Relaxed structures: IrPd2NiGe2

One point defect at a time was put into IrPd2NiGe2: Ni-on-Ge antisite (next to 3 Ir, 1 Ni and 5 Pd); Pd-on-Ge antisite (next to 3 Ir, 1 Ni and 5 Pd); Ir-on-Pd antisite (7-fold site). The perfect cell has 24 atoms. Its lattice was held, and the atoms relaxed.

A neutral Ni-on-Ge antisite (next to 3 Ir, 1 Ni and 5 Pd) in IrPd2NiGe2 (P21/m), 24-atom cell, spin-polarized, relaxed in PBE:
24
Lattice="-6.4024 3.7663 -0.002 6.4024 3.7663 0.002 -0.0024 3.7663 -7.4359" pbc="T T T"
Ir -0.03 4.708 -6.472
Ge -4.786 6.592 -6.486
Ge 1.617 6.59 -6.484
Pd -2.337 6.593 -6.418
Pd 4.065 6.589 -6.416
Ir 0.02 8.474 -6.429
Ni 0.006 2.836 -4.578
Pd -4.046 4.708 -4.578
Ge -1.583 4.708 -4.593
Pd 2.338 4.708 -4.624
Ni 0.006 6.58 -4.578
Ge -1.578 8.474 -4.571
Ni 0.024 4.708 -2.857
Ni 0.035 8.474 -2.867
Pd -2.315 2.809 -2.832
Ge 1.616 2.815 -2.833
Pd -2.315 6.607 -2.832
Ge 1.616 6.601 -2.833
Ir -0.036 2.727 -1.022
Pd -3.98 4.708 -1.01
Ge -1.533 4.708 -0.96
Pd 2.139 4.708 -1.04
Ir -0.036 6.689 -1.022
Ni 4.661 4.708 -0.898

A neutral Pd-on-Ge antisite (next to 3 Ir, 1 Ni and 5 Pd) in IrPd2NiGe2 (P21/m), 24-atom cell, relaxed in PBE:
24
Lattice="-6.4024 3.7663 -0.002 6.4024 3.7663 0.002 -0.0024 3.7663 -7.4359" pbc="T T T"
Ir 0.061 4.708 -6.475
Ge -4.755 6.573 -6.486
Ge 1.647 6.609 -6.484
Ir 0.024 8.474 -6.421
Pd 4.079 6.499 -6.321
Pd -2.323 6.683 -6.323
Ge -1.566 4.708 -4.669
Ni 0.027 2.831 -4.584
Pd -4.033 4.708 -4.608
Pd 2.34 4.708 -4.569
Ni 0.027 6.585 -4.584
Ge -1.556 8.474 -4.518
Pd -2.3 2.892 -2.885
Ni -0.021 4.708 -2.892
Pd -2.3 6.524 -2.885
Ni 0.075 8.474 -2.858
Ge 1.626 2.803 -2.849
Ge 1.626 6.612 -2.849
Pd 1.938 4.708 -1.106
Ir -0.02 2.733 -1.024
Pd -3.976 4.708 -1.018
Ge -1.529 4.708 -0.955
Ir -0.02 6.682 -1.024
Pd 4.498 4.708 -0.85

A neutral Ir-on-Pd antisite (7-fold site) in IrPd2NiGe2 (P21/m), 24-atom cell, relaxed in PBE:
24
Lattice="-6.4024 3.7663 -0.002 6.4024 3.7663 0.002 -0.0024 3.7663 -7.4359" pbc="T T T"
Ge -4.816 6.557 -6.522
Ge 1.586 6.625 -6.519
Ir 0.041 4.708 -6.414
Pd -2.375 6.585 -6.425
Pd 4.027 6.597 -6.423
Ir -0.024 8.474 -6.416
Ni 0.006 2.823 -4.563
Pd -4.052 4.708 -4.588
Ge -1.575 4.708 -4.597
Pd 2.367 4.708 -4.613
Ni 0.006 6.593 -4.563
Ge -1.571 8.474 -4.551
Pd -2.349 2.836 -2.867
Ni 0.025 4.708 -2.865
Pd -2.349 6.579 -2.867
Ni 0.068 8.474 -2.855
Ge 1.611 2.872 -2.815
Ge 1.611 6.544 -2.815
Ir -0.045 2.804 -1.032
Pd -4.038 4.708 -1.018
Ge -1.593 4.708 -0.963
Ir 2.306 4.708 -0.978
Ir -0.045 6.612 -1.032
Ge 4.748 4.708 -0.933
